Relaxed structures: Zr3HfO8

A uniaxial stress strained Zr3HfO8 along [100]. Positive strain is tensile. Indices refer to the conventional cell of the ordered crystal (Pmm2). On the tetragonal axes of the simpler crystal in which Hf and Zr aren't told apart, [100] is of the type <100>. The atoms and the rest of the lattice relaxed, so that the only stress is the imposed one.

Zr3HfO8 (Pmm2), -1.5% uniaxial strain along [100], relaxed in PBEsol (VASP):
{"group": "Pmm2", "cell": {"a": 3.525, "b": 7.219, "c": 5.172}, "sites": [["Hf", "1c", 0.5, 0, 0.5009], ["O", "1a", 0, 0, 0.2987], ["O", "1a", 0, 0, 0.7963], ["O", "1b", 0, 0.5, 0.2953], ["O", "1b", 0, 0.5, 0.7985], ["O", "2h", 0.5, 0.2475, 0.2051], ["O", "2h", 0.5, 0.2484, 0.7003], ["Zr", "1d", 0.5, 0.5, 0.5024], ["Zr", "2g", 0, 0.249, 0.9985]]}

Zr3HfO8 (Pmm2), -0.75% uniaxial strain along [100], relaxed in PBEsol (VASP):
{"group": "Pmm2", "cell": {"a": 3.552, "b": 7.187, "c": 5.168}, "sites": [["Hf", "1c", 0.5, 0, 0.4998], ["O", "1a", 0, 0, 0.2996], ["O", "1a", 0, 0, 0.7959], ["O", "1b", 0, 0.5, 0.2962], ["O", "1b", 0, 0.5, 0.7981], ["O", "2h", 0.5, 0.2474, 0.2042], ["O", "2h", 0.5, 0.2484, 0.7008], ["Zr", "1d", 0.5, 0.5, 0.5017], ["Zr", "2g", 0, 0.249, 0.9993]]}

Zr3HfO8 (Pmm2), +0.75% uniaxial strain along [100], relaxed in PBEsol (VASP):
{"group": "Pmm2", "cell": {"a": 3.605, "b": 7.124, "c": 5.162}, "sites": [["Hf", "1c", 0.5, 0, 0.4978], ["O", "1a", 0, 0, 0.3013], ["O", "1a", 0, 0, 0.7953], ["O", "1b", 0, 0.5, 0.2979], ["O", "1b", 0, 0.5, 0.7972], ["O", "2h", 0.5, 0.2471, 0.2026], ["O", "2h", 0.5, 0.2484, 0.7017], ["Zr", "1d", 0.5, 0.5, 0.5003], ["Zr", "2g", 0, 0.249, 0.0008]]}

Zr3HfO8 (Pmm2), +1.5% uniaxial strain along [100], relaxed in PBEsol (VASP):
{"group": "Pmm2", "cell": {"a": 3.632, "b": 7.093, "c": 5.159}, "sites": [["Hf", "1c", 0.5, 0, 0.4968], ["O", "1a", 0, 0, 0.3022], ["O", "1a", 0, 0, 0.7951], ["O", "1b", 0, 0.5, 0.2987], ["O", "1b", 0, 0.5, 0.7969], ["O", "2h", 0.5, 0.247, 0.2018], ["O", "2h", 0.5, 0.2484, 0.702], ["Zr", "1d", 0.5, 0.5, 0.4996], ["Zr", "2g", 0, 0.249, 0.0015]]}

Zr3HfO8 (Pmm2), +1.5% uniaxial strain along [100], other dimensions held, relaxed in PBEsol (VASP):
{"group": "Pmm2", "cell": {"a": 3.632, "b": 7.155, "c": 5.164}, "sites": [["Hf", "1c", 0.5, 0, 0.4973], ["O", "1a", 0, 0, 0.3031], ["O", "1a", 0, 0, 0.797], ["O", "1b", 0, 0.5, 0.3], ["O", "1b", 0, 0.5, 0.7991], ["O", "2h", 0.5, 0.2469, 0.2007], ["O", "2h", 0.5, 0.2483, 0.6999], ["Zr", "1d", 0.5, 0.5, 0.5002], ["Zr", "2g", 0, 0.2489, 0.001]]}
